Relaxed structures: Cd2SeTe

Shear strain was applied to Cd2SeTe between [001] and [100]. The strain is the decrease of the right angle between them, in hundredths of a radian. Indices refer to the conventional cell of the ordered crystal (Pmn21). On the hexagonal axes of the simpler crystal in which Se and Te aren't told apart, [001] is of the type <0001> and [100] is of the type <11-20>. Only the atoms relaxed in the strained cells.

Cd2SeTe (Pmn21), +2.25% shear strain between [001] and [100], relaxed in r2SCAN (VASP):
{"group": "Pc", "cell": {"a": 4.487, "b": 7.773, "c": 8.509, "beta": 120.53}, "sites": [["Cd", "2a", 0.5119, 0.4299, 0.5142], ["Cd", "2a", 0.9846, 0.0982, 0.9862], ["Se", "2a", 0.8815, 0.4251, 0.8798], ["Te", "2a", 0.3737, 0.0909, 0.3715]]}

Cd2SeTe (Pmn21), +2.25% shear strain between [001] and [100], relaxed in PBEsol (VASP):
{"group": "Pc", "cell": {"a": 4.449, "b": 7.697, "c": 8.435, "beta": 120.53}, "sites": [["Cd", "2a", 0.5122, 0.4289, 0.5145], ["Cd", "2a", 0.9844, 0.0987, 0.986], ["Se", "2a", 0.8818, 0.4262, 0.8801], ["Te", "2a", 0.3734, 0.0902, 0.3712]]}

Cd2SeTe (Pmn21), +4.5% shear strain between [001] and [100], relaxed in r2SCAN (VASP):
{"group": "Pc", "cell": {"a": 4.488, "b": 7.773, "c": 8.424, "beta": 119.58}, "sites": [["Cd", "2a", 0.5099, 0.4302, 0.5143], ["Cd", "2a", 0.9829, 0.0978, 0.9862], ["Se", "2a", 0.8832, 0.4248, 0.8798], ["Te", "2a", 0.3758, 0.0913, 0.3714]]}

Cd2SeTe (Pmn21), +4.5% shear strain between [001] and [100], relaxed in PBEsol (VASP):
{"group": "Pc", "cell": {"a": 4.45, "b": 7.697, "c": 8.35, "beta": 119.59}, "sites": [["Cd", "2a", 0.5101, 0.4292, 0.5146], ["Cd", "2a", 0.9827, 0.0984, 0.9859], ["Se", "2a", 0.8834, 0.4259, 0.8801], ["Te", "2a", 0.3755, 0.0906, 0.3711]]}

Cd2SeTe (Pmn21), +6.75% shear strain between [001] and [100], relaxed in r2SCAN (VASP):
{"group": "Pc", "cell": {"a": 4.489, "b": 7.773, "c": 8.338, "beta": 118.63}, "sites": [["Cd", "2a", 0.508, 0.4308, 0.5145], ["Cd", "2a", 0.9811, 0.0972, 0.9861], ["Se", "2a", 0.885, 0.4241, 0.8798], ["Te", "2a", 0.3777, 0.0921, 0.3713]]}

Cd2SeTe (Pmn21), +6.75% shear strain between [001] and [100], relaxed in PBEsol (VASP):
{"group": "Pc", "cell": {"a": 4.451, "b": 7.697, "c": 8.265, "beta": 118.64}, "sites": [["Cd", "2a", 0.5082, 0.4299, 0.5149], ["Cd", "2a", 0.9809, 0.0978, 0.9858], ["Se", "2a", 0.8853, 0.4252, 0.8802], ["Te", "2a", 0.3773, 0.0913, 0.3709]]}
